Crystal record: V5WC3 (P3m1)

V5WC3 was modelled from Nb5WC3 (P3m1; itself made from Nb2C by substitution) by replacing Nb by V.

How was it computed?
The geometry is from r2SCAN (our DFT code, 500 eV cutoff) under symmetry constraints. Values from the hybrid HSE06 (our DFT code) follow a separate relaxation.

Computing times, on virtual CPUs of a shared AMD EPYC server
Method | k-points | One run
r2SCAN (our DFT code) | 11×11×2 | 28 s on 1 CPU
rMS-RPBEl (VASP) | 11×11×2 | not given
r2SCAN+SOC (our DFT code) | 11×11×2 | 64 s on 1 CPU
HSE06 (our DFT code) | 10×10×2 | 90 s on 2 CPUs
One run is the wall time to compute the 9-atom cell from scratch, at fixed geometry with those k-points, plus any analysis of its bands, orbitals and charges, which differs between methods.

The formation energy's elemental references include diamond-cubic C. The resistivity is only the part that phonons cause in a perfect, ordered crystal, by the Boltzmann equation with harmonic phonons and no thermal expansion. In tests, half of 74 compounds measured 1.1 to 2 times r2SCAN's value, or 1.2 to 2.1 times PBEsol's, in part from their defects. A quarter measured more, carbides often several times as much, and a few about a third less than was computed. Spin-orbit coupling is left out, and can matter with W: in tests with Ta, W, Re, Ir and Pt, leaving it out put the resistivity 4 to 36% low. The mean over directions is the inverse of the mean conductivity, and is near a polycrystal's value. HSE06 tends to make a metal's bands too wide and its moments too large, so a GGA is often nearer to measurement.

What does the calculation predict?
Property | r2SCAN | HSE06
Formation energy (eV/atom) | −0.519 | −0.551
Volume per atom (Å³) | 11.06 | 10.81
Resistivity from phonons at 300 K (mean over directions), in μΩ cm | 25.8 | n/a

It has no band gap in r2SCAN, and the states at the Fermi level are mainly V d. It has none in HSE06 either.

What is known of its stability?
At 0 K, r2SCAN finds no imaginary vibration in a supercell of 450 atoms.

Where are the atoms?
{"space_group": "P3m1 (No. 156)", "abc_angstrom": [2.911, 2.911, 13.566], "angles": [90, 90, 120], "sites": [["C", "1b", 0.3333, 0.6667, 0.0006], ["C", "1b", 0.3333, 0.6667, 0.3298], ["C", "1b", 0.3333, 0.6667, 0.674], ["V", "1a", 0, 0, 0.2468], ["V", "1c", 0.6667, 0.3333, 0.0839], ["V", "1c", 0.6667, 0.3333, 0.4134], ["V", "1a", 0, 0, 0.9172], ["V", "1c", 0.6667, 0.3333, 0.7545], ["W", "1a", 0, 0, 0.5798]]}